Relaxed structures from a DFT study of interstitial Fe in AlN (P63mc)

They can include metastable forms and reference structures, such as a clean host or a free molecule. Learned potentials proposed many of the starting structures, and made any amorphous part.

A periodic cell (Al78FeN78, charge +1, atomic moments summing to 2.9 μB), relaxed in r2SCAN:
157
Lattice="10.8748 2.6908 4.9791 6.2141 5.3816 -9.9581 -1.5535 8.0724 9.9581" pbc="T T T"
Fe 6.213 5.383 -8.949
Al 7.834 6.323 -7.405
N 10.855 6.273 -5.565
N 4.651 6.283 -5.543
N 7.765 6.284 -5.541
Al 4.651 4.482 -4.962
Al 7.771 4.483 -4.96
Al 6.209 7.185 -4.963
Al 9.323 7.182 -4.957
Al 12.389 7.175 -4.973
N 4.656 4.489 -3.069
N 7.764 4.486 -3.066
N 6.211 7.18 -3.07
N 9.319 7.173 -3.066
N 12.415 7.173 -3.075
N 15.491 7.153 -3.065
N 7.769 9.856 -3.084
N 10.868 9.868 -3.079
N 13.956 9.882 -3.077
Al 3.105 3.593 -2.482
Al 6.21 3.59 -2.482
Al 4.658 6.283 -2.48
Al 7.762 6.28 -2.481
Al 10.866 6.274 -2.474
Al 13.952 6.263 -2.473
Al 6.215 8.971 -2.483
Al 9.322 8.966 -2.486
Al 12.411 8.969 -2.485
Al 15.461 9.012 -2.428
N 1.554 0.9 -0.583
N 3.104 3.595 -0.582
N 6.21 3.591 -0.586
N 4.659 6.285 -0.583
N 7.765 6.278 -0.586
N 10.875 6.277 -0.575
N 13.977 6.276 -0.582
N 6.218 8.972 -0.583
N 9.332 8.96 -0.591
N 12.431 8.971 -0.588
N 7.847 11.616 -0.627
N 4.661 11.661 -0.581
N 10.89 11.655 -0.592
N 13.987 11.662 -0.587
Al 6.348 12.483 -0.107
Al 3.119 1.805 0.008
Al 1.57 4.52 0.008
Al 4.663 4.492 0.008
Al 7.761 4.488 0.006
Al 10.873 4.487 0.01
Al 3.109 7.181 0.01
Al 6.215 7.174 0.008
Al 9.317 7.174 -0.002
Al 12.429 7.181 0.004
Al 7.787 9.838 0.005
Al 4.662 9.854 0.011
Al 10.878 9.863 0.003
Al 13.97 9.875 0.021
Al 9.358 12.556 0.004
Al 12.433 12.552 0.001
N -0.005 1.844 1.913
N 3.124 1.81 1.903
N 1.555 4.495 1.905
N 4.663 4.491 1.906
N 7.765 4.484 1.906
N 10.874 4.495 1.922
N 3.106 7.176 1.91
N 6.219 7.175 1.906
N 9.314 7.183 1.894
N 12.436 7.188 1.899
N 4.661 9.842 1.907
N 7.771 9.865 1.9
N 10.875 9.862 1.901
N 13.982 9.875 1.913
N 6.254 12.536 1.916
N 12.425 12.545 1.897
N 9.329 12.554 1.901
N 15.535 12.558 1.909
Al 3.113 3.604 2.495
Al 6.211 3.587 2.49
Al 9.314 3.592 2.479
Al 1.552 6.287 2.499
Al 4.665 6.283 2.492
Al 7.77 6.279 2.491
Al 10.875 6.314 2.457
Al 3.097 8.962 2.499
Al 6.224 8.959 2.499
Al 9.322 8.972 2.494
Al 12.431 8.979 2.497
Al 7.792 11.647 2.509
Al 10.876 11.65 2.496
Al 13.981 11.665 2.5
Al 9.326 14.348 2.494
Al 12.401 14.335 2.455
Al 4.66 11.581 2.555
N -0.003 3.594 4.397
N 3.106 3.586 4.392
N 6.209 3.584 4.393
N 9.317 3.59 4.395
N 1.555 6.279 4.401
N 4.665 6.28 4.391
N 7.77 6.282 4.393
N 10.874 6.373 4.355
N 3.106 8.972 4.396
N 6.213 8.972 4.398
N 9.312 8.986 4.393
N 12.43 8.99 4.396
N 4.658 11.656 4.42
N 7.764 11.66 4.401
N 10.86 11.652 4.394
N 13.978 11.668 4.4
N 12.346 14.306 4.354
Al 10.872 4.64 4.87
Al 13.847 15.173 4.871
Al 1.555 4.482 4.981
Al 4.656 4.489 4.982
Al 7.751 4.493 4.984
Al 3.114 7.177 4.977
Al 6.214 7.179 4.985
Al 9.301 7.21 4.985
Al 1.554 9.866 4.988
Al 4.66 9.855 5.003
Al 7.762 9.871 4.994
Al 10.867 9.867 4.989
Al 12.406 12.528 4.988
Al 9.315 12.554 4.993
N 0.008 7.173 6.9
N 3.119 7.179 6.872
N 6.215 7.183 6.884
N 9.318 7.189 6.883
N 1.554 9.87 6.887
N 4.657 9.866 6.895
N 7.763 9.871 6.893
N 10.87 9.867 6.89
N 12.417 12.55 6.886
N 9.316 12.556 6.892
Al 1.583 6.263 7.433
Al 4.667 6.279 7.468
Al 7.763 6.295 7.474
Al 10.872 6.312 7.484
Al 0.005 8.975 7.461
Al 3.106 8.967 7.473
Al 6.212 8.973 7.48
Al 9.316 8.98 7.484
Al 7.762 11.662 7.485
Al 10.864 11.656 7.485
N 3.104 8.965 9.372
N 6.213 8.968 9.382
N 9.32 8.972 9.387
N 7.765 11.661 9.388
N 10.873 11.659 9.388
Al 9.319 7.177 9.968
Al 4.656 9.871 9.956
Al 7.764 9.867 9.968
Al 10.878 9.865 9.967
N 4.651 9.869 11.852
N 7.761 9.862 11.88
Al 9.322 8.965 12.441

A periodic cell (Al78FeN78, charge +3, atomic moments summing to 1 μB), relaxed in r2SCAN:
157
Lattice="10.8748 2.6908 4.9791 6.2141 5.3816 -9.9581 -1.5535 8.0724 9.9581" pbc="T T T"
Fe 6.216 5.382 -9.191
Al 7.839 6.322 -7.397
N 10.843 6.269 -5.568
N 4.665 6.274 -5.549
N 7.758 6.277 -5.548
Al 9.319 7.178 -4.953
Al 12.368 7.17 -4.976
Al 4.665 4.483 -4.942
Al 7.764 4.485 -4.938
Al 6.212 7.174 -4.942
N 15.609 7.215 -3.154
N 4.666 4.484 -3.059
N 7.774 4.482 -3.056
N 6.218 7.173 -3.06
N 9.329 7.164 -3.065
N 12.443 7.174 -3.081
N 7.772 9.84 -3.096
N 10.878 9.863 -3.084
N 13.971 9.876 -3.068
Al 3.111 3.596 -2.477
Al 6.22 3.588 -2.467
Al 4.663 6.28 -2.469
Al 7.773 6.275 -2.467
Al 10.878 6.268 -2.475
Al 13.965 6.261 -2.491
Al 6.224 8.963 -2.477
Al 9.332 8.958 -2.493
Al 12.414 8.971 -2.481
Al 15.461 9.011 -2.418
N 3.096 3.583 -0.578
N 6.215 3.59 -0.572
N 4.66 6.284 -0.575
N 7.77 6.274 -0.572
N 10.894 6.272 -0.573
N 14.011 6.282 -0.608
N 9.345 8.948 -0.597
N 6.216 8.983 -0.578
N 12.444 8.969 -0.591
N 7.891 11.587 -0.648
N 10.907 11.649 -0.599
N 14.002 11.658 -0.583
N 1.49 0.86 -0.523
N 4.664 11.736 -0.52
Al 6.418 12.442 -0.158
Al 3.129 1.807 0.029
Al 1.584 4.545 0.002
Al 4.665 4.49 0.01
Al 7.768 4.483 0.017
Al 10.883 4.486 0.012
Al 3.115 7.189 0.01
Al 6.217 7.171 0.011
Al 9.329 7.167 -0.005
Al 12.448 7.183 -0.007
Al 4.665 9.843 0.036
Al 7.805 9.813 -0.002
Al 10.888 9.857 -0.002
Al 13.978 9.873 0.024
Al 9.386 12.549 -0.008
Al 12.445 12.545 -0.005
N -0.001 1.712 1.824
N 6.141 12.599 1.824
N 3.115 1.802 1.909
N 1.553 4.472 1.898
N 4.667 4.486 1.906
N 7.783 4.476 1.935
N 10.881 4.503 1.948
N 3.106 7.171 1.909
N 6.22 7.172 1.908
N 9.311 7.192 1.892
N 12.453 7.192 1.887
N 4.66 9.847 1.917
N 7.753 9.88 1.891
N 10.872 9.862 1.896
N 13.993 9.874 1.912
N 12.423 12.536 1.892
N 9.306 12.558 1.889
N 15.544 12.566 1.927
Al 10.882 6.344 2.433
Al 12.38 14.319 2.433
Al 3.122 3.601 2.499
Al 6.213 3.584 2.492
Al 9.331 3.584 2.466
Al 1.554 6.278 2.5
Al 4.667 6.278 2.493
Al 7.773 6.282 2.492
Al 3.098 8.95 2.507
Al 6.223 8.951 2.506
Al 9.319 8.983 2.49
Al 12.434 8.986 2.491
Al 7.785 11.649 2.487
Al 10.867 11.646 2.489
Al 13.981 11.661 2.497
Al 9.325 14.348 2.496
Al 4.662 11.572 2.564
N 10.878 6.425 4.339
N 12.306 14.281 4.338
N 0.002 3.562 4.37
N 3.116 3.578 4.389
N 6.232 3.575 4.395
N 1.559 6.269 4.402
N 4.674 6.273 4.389
N 7.787 6.269 4.396
N 3.109 8.97 4.4
N 6.215 8.968 4.399
N 9.301 9.001 4.388
N 12.436 9.006 4.391
N 10.844 11.647 4.387
N 4.662 11.657 4.413
N 7.736 11.675 4.369
N 13.984 11.688 4.399
N 9.39 3.549 4.459
Al 10.876 4.718 4.82
Al 13.784 15.131 4.821
Al 1.563 4.468 4.969
Al 4.665 4.485 4.979
Al 7.748 4.496 5.008
Al 3.123 7.17 4.971
Al 6.218 7.173 4.985
Al 9.293 7.233 4.979
Al 4.664 9.848 5.009
Al 1.563 9.865 4.988
Al 7.753 9.88 4.992
Al 10.864 9.868 4.988
Al 12.39 12.507 4.98
Al 9.303 12.553 4.988
N 0.019 7.168 6.92
N 3.13 7.179 6.865
N 6.226 7.181 6.882
N 9.329 7.17 6.876
N 1.548 9.867 6.904
N 4.663 9.869 6.899
N 7.772 9.871 6.893
N 10.877 9.864 6.891
N 9.322 12.55 6.889
N 12.434 12.56 6.877
Al 1.611 6.244 7.406
Al 0.002 8.968 7.443
Al 4.678 6.275 7.461
Al 7.765 6.295 7.481
Al 10.875 6.303 7.466
Al 3.114 8.964 7.469
Al 6.218 8.971 7.481
Al 9.324 8.975 7.485
Al 7.772 11.658 7.498
Al 10.871 11.655 7.484
N 3.089 8.959 9.37
N 6.215 8.966 9.387
N 9.328 8.967 9.395
N 7.776 11.657 9.406
N 10.882 11.659 9.394
Al 9.33 7.171 9.968
Al 4.654 9.869 9.951
Al 7.766 9.86 9.969
Al 10.888 9.861 9.964
N 4.643 9.868 11.848
N 7.759 9.855 11.905
Al 9.328 8.972 12.423

A periodic cell (Al32FeN32, charge +1, atomic moments summing to 2.9 μB), relaxed in r2SCAN:
65
Lattice="7.7677 2.6908 -4.9791 -1.5535 8.0724 -4.9791 7.7677 2.6908 4.9791" pbc="T T T"
N 7.707 9.865 -8.103
N 4.641 9.84 -8.034
Al 6.196 8.938 -7.441
Al 3.097 8.957 -7.431
Fe 9.3 10.443 -6.501
N 7.756 6.257 -5.551
N 4.674 6.229 -5.545
N 6.186 8.932 -5.542
N 3.089 8.968 -5.543
N 10.868 11.605 -5.549
N 9.304 8.918 -5.253
Al 7.722 4.472 -4.981
Al 6.206 7.142 -4.951
Al 3.158 7.181 -5.034
Al 4.65 9.855 -4.982
Al 9.301 7.132 -4.908
Al 12.404 12.524 -4.949
Al 7.691 9.782 -4.835
Al 10.918 9.78 -4.83
Al 1.533 6.16 -3.15
N 1.537 4.357 -3.144
N 4.618 4.457 -3.055
N 7.686 4.483 -3.09
N 10.853 4.451 -3.064
N 12.417 7.143 -3.062
N 3.125 7.172 -3.122
N 6.178 7.155 -3.056
N 13.977 9.839 -3.054
N 4.686 9.87 -3.088
N 9.298 7.119 -2.982
N 7.735 9.84 -2.952
N 10.888 9.838 -2.949
Al 3.086 3.55 -2.456
Al 6.167 3.561 -2.474
Al 9.205 3.624 -2.544
Al 4.634 6.244 -2.455
Al 10.876 6.24 -2.47
Al 7.714 6.252 -2.471
Al 9.311 8.926 -2.459
Al 3.176 9.002 -2.546
Al 6.18 8.929 -2.446
Al 12.449 8.923 -2.447
N 1.521 0.899 -0.569
N 9.285 3.543 -0.567
N 3.078 3.561 -0.562
N 6.189 3.56 -0.582
N 4.651 6.238 -0.555
N 7.721 6.219 -0.588
N 10.887 6.22 -0.585
N 13.957 6.237 -0.575
N 6.168 8.921 -0.567
N 9.302 8.921 -0.434
Al 9.301 7.034 -0.072
Al 7.679 9.876 -0.056
Al 3.08 1.773 0.013
Al 4.639 4.446 0.02
Al 7.728 4.443 0.025
Al 6.197 7.135 0.03
Al 12.414 7.137 0.029
Al 10.862 4.463 0.052
N 10.86 4.445 1.932
N 7.748 4.458 1.921
Al 6.205 3.57 2.509
Al 9.296 3.579 2.522
Al 7.752 6.246 2.513

A periodic cell (Al32FeN32, charge +3, net moment 1 μB), relaxed in HSE06:
65
Lattice="7.7677 2.6908 -4.9791 -1.5535 8.0724 -4.9791 7.7677 2.6908 4.9791" pbc="T T T"
Fe 6.217 10.76 -9.178
N 4.737 9.915 -8.119
N 7.686 9.912 -8.119
Al 3.105 8.957 -7.456
Al 6.209 8.891 -7.38
N 7.766 6.415 -5.602
N 3.115 8.967 -5.563
N 9.292 8.985 -5.578
N 10.755 11.591 -5.602
N 4.718 6.256 -5.545
N 6.195 8.995 -5.521
Al 7.771 4.716 -5.114
Al 12.229 12.437 -5.114
Al 3.175 7.159 -4.982
Al 9.341 7.21 -4.974
Al 10.854 9.83 -4.974
Al 4.665 4.481 -4.926
Al 6.203 7.215 -4.932
Al 4.646 9.878 -4.926
Al 7.759 9.87 -4.936
N 7.762 4.392 -3.139
N 1.552 4.501 -3.093
N 10.875 4.487 -3.072
N 9.331 7.144 -3.081
N 3.091 7.167 -3.093
N 10.906 9.872 -3.081
N 13.979 9.863 -3.072
N 4.644 4.493 -3.045
N 6.218 7.177 -3.03
N 12.447 7.164 -3.033
N 4.654 9.854 -3.011
N 7.788 9.853 -3.021
Al 0.007 3.627 -2.518
Al 3.092 3.597 -2.464
Al 1.559 6.274 -2.493
Al 4.644 6.286 -2.464
Al 7.776 6.285 -2.477
Al 10.896 6.27 -2.467
Al 3.075 8.942 -2.518
Al 9.374 8.938 -2.527
Al 6.223 8.977 -2.478
Al 12.445 8.953 -2.467
Al 6.138 3.631 -2.393
Al 9.386 3.629 -2.401
N 3.096 3.584 -0.57
N 10.922 6.239 -0.566
N 4.658 6.288 -0.57
N 7.773 6.271 -0.583
N 9.453 8.892 -0.638
N 1.484 0.848 -0.497
N 6.202 3.593 -0.536
N 9.289 3.59 -0.542
N 14.069 6.227 -0.489
N 6.221 9.052 -0.497
Al 7.98 9.742 -0.137
Al 3.116 1.803 0.029
Al 4.645 4.492 0.041
Al 10.834 4.473 0.047
Al 9.368 7.123 -0.002
Al 6.21 7.162 0.029
Al 7.749 4.49 0.053
N 10.875 4.478 1.95
N 7.774 4.495 1.968
Al 6.227 3.579 2.504
Al 9.318 3.574 2.502

A periodic cell (Al32FeN32, charge +2), relaxed in HSE06:
65
Lattice="7.7677 2.6908 -4.9791 -1.5535 8.0724 -4.9791 7.7677 2.6908 4.9791" pbc="T T T"
Fe 6.218 10.76 -9.203
N 4.695 9.891 -8.094
N 7.73 9.887 -8.095
Al 3.113 8.964 -7.454
Al 6.21 8.917 -7.403
N 7.768 6.403 -5.6
N 3.111 8.964 -5.556
N 9.301 8.98 -5.569
N 10.766 11.596 -5.6
N 4.711 6.26 -5.547
N 6.197 8.994 -5.532
Al 7.769 4.703 -5.073
Al 12.239 12.445 -5.073
Al 3.168 7.16 -4.978
Al 9.341 7.205 -4.971
Al 10.858 9.832 -4.971
Al 4.671 4.477 -4.935
Al 6.205 7.216 -4.939
Al 4.647 9.877 -4.935
Al 7.76 9.87 -4.943
N 7.762 4.441 -3.115
N 1.558 4.497 -3.087
N 10.872 4.486 -3.071
N 9.329 7.15 -3.078
N 3.098 7.164 -3.087
N 10.9 9.871 -3.077
N 13.979 9.866 -3.071
N 4.649 4.49 -3.048
N 6.219 7.181 -3.036
N 12.444 7.165 -3.039
N 4.655 9.857 -3.024
N 7.783 9.856 -3.032
Al 0.006 3.622 -2.516
Al 3.098 3.591 -2.467
Al 1.552 6.278 -2.488
Al 4.652 6.282 -2.467
Al 7.774 6.275 -2.475
Al 10.892 6.27 -2.47
Al 3.08 8.945 -2.516
Al 9.364 8.943 -2.522
Al 6.222 8.978 -2.465
Al 12.443 8.957 -2.47
Al 6.161 3.617 -2.418
Al 9.364 3.616 -2.424
N 3.101 3.583 -0.571
N 9.291 3.588 -0.553
N 10.915 6.242 -0.568
N 4.66 6.284 -0.57
N 7.773 6.276 -0.576
N 9.441 8.899 -0.633
N 1.5 0.858 -0.511
N 6.205 3.592 -0.548
N 14.048 6.239 -0.507
N 6.22 9.034 -0.511
Al 7.968 9.75 -0.094
Al 3.108 1.795 0.026
Al 4.652 4.488 0.035
Al 7.751 4.489 0.044
Al 10.835 4.47 0.04
Al 9.364 7.129 0.001
Al 6.212 7.172 0.026
N 10.872 4.476 1.943
N 7.772 4.493 1.955
Al 6.226 3.579 2.516
Al 9.316 3.575 2.514

A periodic cell (Al32FeN32, charge +1, net moment 3 μB), relaxed in HSE06:
65
Lattice="7.7677 2.6908 -4.9791 -1.5535 8.0724 -4.9791 7.7677 2.6908 4.9791" pbc="T T T"
Fe 6.217 10.761 -8.956
N 7.801 9.846 -8.032
N 4.626 9.85 -8.032
Al 6.212 8.891 -7.393
Al 3.095 8.954 -7.444
N 4.689 6.27 -5.556
N 7.771 6.369 -5.601
N 9.321 8.968 -5.557
N 10.797 11.61 -5.601
N 3.105 8.96 -5.547
N 6.207 8.979 -5.525
Al 7.768 4.639 -5.078
Al 12.294 12.478 -5.077
Al 4.664 4.482 -4.96
Al 3.146 7.165 -4.972
Al 9.339 7.19 -4.969
Al 10.87 9.841 -4.969
Al 4.648 9.869 -4.953
Al 7.774 9.861 -4.955
Al 6.209 7.191 -4.947
N 1.567 4.485 -3.081
N 4.638 4.497 -3.063
N 7.763 4.521 -3.053
N 10.885 4.495 -3.075
N 3.113 7.162 -3.081
N 6.219 7.181 -3.056
N 9.328 7.163 -3.077
N 12.43 7.173 -3.057
N 10.888 9.865 -3.077
N 13.977 9.85 -3.075
N 4.657 9.862 -3.049
N 7.779 9.859 -3.05
Al 3.101 3.58 -2.474
Al 1.574 6.266 -2.474
Al 4.663 6.286 -2.474
Al 7.774 6.295 -2.465
Al 10.883 6.28 -2.476
Al 3.095 8.948 -2.517
Al 6.217 8.97 -2.482
Al 9.352 8.95 -2.518
Al 12.431 8.96 -2.476
Al 6.142 3.628 -2.414
Al 9.387 3.627 -2.414
N 1.549 0.889 -0.57
N 3.109 3.584 -0.577
N 4.663 6.277 -0.577
N 7.774 6.283 -0.568
N 10.895 6.257 -0.577
N 13.992 6.271 -0.569
N 9.409 8.918 -0.625
N 6.217 8.975 -0.57
N 6.203 3.593 -0.546
N 9.309 3.587 -0.546
Al 7.909 9.783 -0.1
Al 3.109 1.795 0.012
Al 4.647 4.491 0.03
Al 7.758 4.493 0.026
Al 10.858 4.48 0.032
Al 9.349 7.146 0.007
Al 6.213 7.171 0.012
N 7.768 4.488 1.93
N 10.872 4.476 1.923
Al 6.213 3.587 2.496
Al 9.321 3.583 2.497
Al 7.779 6.298 2.462

A periodic cell (Al32FeN32, net moment 2 μB), relaxed in HSE06:
65
Lattice="7.7677 2.6908 -4.9791 -1.5535 8.0724 -4.9791 7.7677 2.6908 4.9791" pbc="T T T"
N 4.558 9.816 -8.076
N 7.87 9.807 -8.079
Al 6.213 8.938 -7.405
N 4.676 6.275 -5.562
N 7.771 6.342 -5.61
N 9.331 8.965 -5.56
N 10.821 11.626 -5.609
N 3.097 8.96 -5.548
N 6.208 8.974 -5.533
Al 7.765 4.59 -5.052
Al 12.336 12.508 -5.051
Al 4.662 4.484 -4.963
Al 3.128 7.166 -4.974
Al 6.213 7.182 -4.965
Al 9.33 7.182 -4.976
Al 4.647 9.867 -4.968
Al 7.775 9.863 -4.973
Al 10.875 9.856 -4.975
Fe 7.769 2.691 -3.768
N 1.581 4.473 -3.083
N 4.652 4.49 -3.062
N 10.874 4.493 -3.072
N 7.761 4.6 -3.097
N 3.132 7.159 -3.082
N 6.217 7.195 -3.073
N 9.325 7.179 -3.082
N 12.418 7.182 -3.07
N 4.648 9.871 -3.068
N 7.77 9.866 -3.07
N 10.873 9.861 -3.082
N 13.974 9.863 -3.073
Al 3.114 3.571 -2.48
Al 1.59 6.258 -2.482
Al 4.679 6.281 -2.48
Al 7.769 6.314 -2.473
Al 10.872 6.281 -2.482
Al 3.092 8.951 -2.518
Al 6.208 8.978 -2.494
Al 9.337 8.96 -2.518
Al 12.425 8.972 -2.482
Al 10.847 11.642 -2.472
Al 6.184 3.606 -2.423
Al 9.347 3.605 -2.426
N 1.56 0.901 -0.595
N 3.109 3.584 -0.581
N 9.315 3.591 -0.553
N 4.665 6.279 -0.581
N 7.771 6.292 -0.569
N 10.885 6.268 -0.583
N 13.971 6.285 -0.593
N 9.381 8.935 -0.631
N 6.214 8.963 -0.596
N 6.203 3.595 -0.549
Al 7.862 9.812 -0.073
Al 3.1 1.793 0.014
Al 4.647 4.493 0.018
Al 7.761 4.497 0.011
Al 10.869 4.483 0.015
Al 6.212 7.183 0.013
Al 9.34 7.163 0.005
N 7.757 4.494 1.911
N 10.86 4.473 1.907
Al 6.202 3.595 2.487
Al 9.31 3.59 2.485
Al 7.776 6.302 2.46

A periodic cell (Al32FeN32, charge -1, net moment 1 μB), relaxed in HSE06:
65
Lattice="7.7677 2.6908 -4.9791 -1.5535 8.0724 -4.9791 7.7677 2.6908 4.9791" pbc="T T T"
Fe 6.337 10.691 -8.444
N 7.924 9.781 -8.079
N 4.55 9.826 -8.026
Al 6.189 8.866 -7.359
N 4.647 6.292 -5.571
N 7.765 6.256 -5.582
N 3.089 8.964 -5.552
N 9.343 8.957 -5.557
N 10.893 11.674 -5.582
N 6.215 8.931 -5.5
Al 7.719 4.42 -4.988
Al 6.22 7.133 -4.957
Al 3.1 7.178 -4.971
Al 9.309 7.157 -4.983
Al 4.648 9.863 -4.994
Al 7.78 9.859 -4.992
Al 10.886 9.887 -4.983
Al 12.46 12.632 -4.988
N 1.571 4.456 -3.076
N 4.645 4.494 -3.086
N 10.902 4.515 -3.075
N 3.142 7.175 -3.076
N 6.212 7.184 -3.079
N 9.316 7.187 -3.089
N 12.386 7.2 -3.108
N 13.97 9.828 -3.075
N 4.654 9.879 -3.107
N 7.769 9.866 -3.094
N 10.862 9.865 -3.089
N 7.748 4.6 -3.047
Al 3.113 3.57 -2.487
Al 1.612 6.246 -2.478
Al 4.679 6.283 -2.487
Al 7.765 6.314 -2.475
Al 10.865 6.298 -2.49
Al 3.124 8.974 -2.494
Al 6.203 8.976 -2.528
Al 9.322 8.969 -2.514
Al 12.407 8.969 -2.49
Al 10.842 11.646 -2.475
Al 6.176 3.61 -2.442
Al 9.399 3.66 -2.381
N 1.578 0.915 -0.655
N 13.886 6.334 -0.708
N 6.211 8.94 -0.655
N 3.104 3.585 -0.593
N 6.193 3.6 -0.556
N 4.662 6.283 -0.593
N 7.764 6.298 -0.573
N 10.857 6.284 -0.592
N 9.347 8.955 -0.626
N 9.355 3.606 -0.522
Al 7.791 9.854 -0.072
Al 3.09 1.792 0
Al 4.634 4.5 -0.003
Al 7.765 4.497 -0.016
Al 10.914 4.502 0.022
Al 6.207 7.192 0
Al 9.316 7.181 0.008
Al 12.403 7.19 -0.016
N 7.754 4.485 1.872
N 10.866 4.484 1.9
Al 6.178 3.609 2.423
Al 9.31 3.595 2.451
Al 7.772 6.262 2.486

A periodic cell (Al32FeN32, charge -2), relaxed in HSE06:
65
Lattice="7.7677 2.6908 -4.9791 -1.5535 8.0724 -4.9791 7.7677 2.6908 4.9791" pbc="T T T"
Fe 6.233 10.741 -8.306
N 4.536 9.822 -7.951
N 7.907 9.807 -7.941
Al 6.226 8.826 -7.409
N 7.775 6.225 -5.572
N 4.63 6.289 -5.577
N 9.367 8.943 -5.552
N 3.086 8.957 -5.552
N 10.924 11.681 -5.572
N 6.226 8.913 -5.526
Al 6.225 7.115 -4.978
Al 3.072 7.179 -4.967
Al 9.308 7.15 -4.974
Al 4.656 9.853 -5.037
Al 7.793 9.852 -5.038
Al 10.891 9.89 -4.974
Al 7.765 4.336 -4.935
Al -0.122 7.241 -4.936
Al 12.556 12.629 -4.936
N 1.566 4.455 -3.072
N 4.606 4.519 -3.104
N 10.938 4.531 -3.093
N 3.143 7.18 -3.073
N 6.213 7.174 -3.108
N 9.315 7.205 -3.077
N 12.388 7.199 -3.104
N 13.976 9.787 -3.094
N 4.663 9.879 -3.144
N 7.768 9.866 -3.141
N 10.847 9.859 -3.077
N 7.761 4.611 -2.974
Al 6.21 8.97 -2.573
Al 3.103 3.565 -2.494
Al 1.61 6.25 -2.466
Al 4.68 6.296 -2.495
Al 7.766 6.32 -2.471
Al 10.86 6.306 -2.489
Al 3.15 8.981 -2.488
Al 9.293 8.986 -2.481
Al 12.398 8.969 -2.491
Al 10.835 11.644 -2.47
Al 6.107 3.652 -2.431
Al 9.45 3.651 -2.425
N 1.615 0.932 -0.722
N 13.904 6.323 -0.721
N 6.213 8.893 -0.731
N 3.108 3.587 -0.597
N 4.662 6.278 -0.597
N 7.77 6.302 -0.574
N 10.851 6.3 -0.595
N 9.281 8.992 -0.58
N 6.181 3.609 -0.545
N 9.374 3.607 -0.544
Al 7.777 4.496 -0.053
Al 3.096 1.789 -0.019
Al 4.63 4.503 0.006
Al 10.932 4.506 0.004
Al 6.213 7.187 -0.021
Al 9.302 7.205 0.013
Al 12.42 7.181 -0.034
N 7.76 4.477 1.838
N 10.87 4.487 1.874
Al 6.192 3.601 2.413
Al 9.317 3.589 2.413
Al 7.78 6.236 2.492

A periodic cell (Al32FeN32, charge +4, net moment 2 μB), relaxed in HSE06:
65
Lattice="7.7677 2.6908 -4.9791 -1.5535 8.0724 -4.9791 7.7677 2.6908 4.9791" pbc="T T T"
Fe 6.246 10.745 -9.139
N 7.636 9.943 -8.156
N 4.756 9.936 -8.138
Al 6.184 8.87 -7.357
N 7.762 6.43 -5.609
N 3.113 8.969 -5.569
N 9.282 8.992 -5.589
N 10.741 11.59 -5.609
N 4.722 6.253 -5.548
N 6.188 9.001 -5.514
Al 7.778 4.731 -5.155
Al 12.221 12.426 -5.154
Al 3.178 7.158 -4.989
Al 9.339 7.215 -4.98
Al 10.85 9.832 -4.98
Al 4.662 4.484 -4.92
Al 6.199 7.215 -4.932
Al 4.637 9.884 -4.924
Al 7.757 9.873 -4.933
N 7.756 4.367 -3.159
N 1.547 4.507 -3.103
N 10.872 4.489 -3.077
N 9.332 7.141 -3.088
N 3.085 7.171 -3.103
N 10.91 9.875 -3.088
N 13.976 9.867 -3.076
N 4.641 4.497 -3.045
N 6.215 7.18 -3.032
N 12.448 7.164 -3.033
N 4.647 9.854 -3.006
N 7.79 9.853 -3.014
Al 0.005 3.638 -2.525
Al 3.089 3.601 -2.465
Al 1.584 6.262 -2.494
Al 4.641 6.289 -2.466
Al 7.774 6.313 -2.477
Al 10.9 6.275 -2.468
Al 3.067 8.94 -2.525
Al 9.384 8.933 -2.54
Al 6.218 8.979 -2.5
Al 12.444 8.95 -2.468
Al 10.849 11.638 -2.477
Al 6.123 3.641 -2.38
Al 9.393 3.664 -2.378
N 9.461 8.889 -0.65
N 3.091 3.588 -0.574
N 10.928 6.239 -0.569
N 4.653 6.293 -0.574
N 7.771 6.274 -0.589
N 1.473 0.85 -0.499
N 6.198 3.598 -0.53
N 9.282 3.595 -0.535
N 14.095 6.214 -0.48
N 6.214 9.063 -0.499
Al 7.98 9.744 -0.225
Al 3.121 1.814 0.029
Al 4.639 4.498 0.041
Al 10.834 4.479 0.047
Al 9.372 7.123 -0.01
Al 6.204 7.154 0.029
Al 7.74 4.497 0.055
N 10.872 4.483 1.948
N 7.772 4.503 1.973
Al 6.227 3.58 2.486
Al 9.314 3.58 2.479

A periodic cell (Al32FeN32, charge -4), relaxed in HSE06:
65
Lattice="7.7677 2.6908 -4.9791 -1.5535 8.0724 -4.9791 7.7677 2.6908 4.9791" pbc="T T T"
Fe 6.26 10.749 -8.392
Al 6.232 8.838 -7.29
Al 3.063 8.96 -7.335
N 4.639 9.828 -7.283
N 7.83 9.835 -7.241
N 7.785 6.164 -5.554
N 4.608 6.264 -5.541
N 2.96 8.895 -5.46
N 9.501 8.867 -5.451
N 10.988 11.706 -5.549
N 6.226 8.814 -5.359
Al 4.603 9.832 -5.214
Al 7.843 9.823 -5.212
Al 7.767 4.209 -5.14
Al 12.671 12.701 -5.133
Al 6.228 7.034 -4.96
Al 9.307 7.103 -4.923
Al 3.044 7.154 -4.918
Al 10.932 9.916 -4.923
N 7.82 9.834 -3.253
N 4.634 9.856 -3.256
N 4.62 4.51 -3.058
N 6.223 7.052 -3.116
N 12.312 7.246 -3.118
N 1.561 4.486 -3.025
N 10.926 4.532 -3.023
N 3.113 7.172 -3.025
N 9.295 7.168 -3.03
N 13.966 9.807 -3.029
N 10.868 9.895 -3.029
Al 6.22 8.944 -2.837
Al 3.105 3.573 -2.452
Al 4.674 6.29 -2.453
Al 10.862 6.308 -2.45
Al 3.177 9.006 -2.5
Al 9.281 8.993 -2.492
Al 12.398 8.971 -2.451
Al 7.757 6.323 -2.355
Al 6.132 3.638 -2.343
Al 9.451 3.645 -2.304
N 7.794 4.524 -2.287
Al 1.618 6.244 -2.347
N 1.611 0.942 -1.005
N 13.865 6.345 -0.96
N 6.201 8.896 -0.997
N 3.081 3.543 -0.564
N 4.687 6.322 -0.565
N 10.863 6.335 -0.561
N 9.256 9.009 -0.558
N 7.762 6.446 -0.48
N 6.099 3.652 -0.412
N 9.466 3.655 -0.37
Al 7.769 4.553 -0.236
Al 7.549 9.994 -0.178
Al 2.974 1.72 0.014
Al 4.573 4.535 0.02
Al 11.009 4.547 0.021
Al 12.475 7.151 -0.023
Al 6.213 7.323 0.011
Al 9.31 7.245 0.061
N 7.761 4.518 1.722
N 10.987 4.543 1.864
Al 9.346 3.597 2.133
Al 6.18 3.608 2.174
Al 7.771 6.206 2.475
